Relaxed structures: Si4GeC3

One point defect at a time was put into Si4GeC3: Ge vacancy; Si-on-Ge antisite; C vacancy. The perfect cell has 32 atoms. Its lattice was held, and the atoms relaxed.

A neutral Ge vacancy in Si4GeC3 (P-43m), 32-atom cell, relaxed in PBE (Quantum ESPRESSO):
{"group": "I-43m", "cell": {"a": 9.373}, "sites": [["C", "24g", 0.0021, 0.2458, 0.2458], ["Ge", "6b", 0, 0, 0.5], ["Si", "8c", 0.1292, 0.1292, 0.8708], ["Si", "24g", 0.1382, 0.3605, 0.6395]]}

A neutral Ge vacancy in Si4GeC3 (P-43m), 32-atom cell, relaxed in PBEsol (VASP):
{"group": "I-43m", "cell": {"a": 9.322}, "sites": [["C", "24g", 0.002, 0.2456, 0.2456], ["Ge", "6b", 0, 0, 0.5], ["Si", "8c", 0.1292, 0.1292, 0.8708], ["Si", "24g", 0.1383, 0.3599, 0.6401]]}
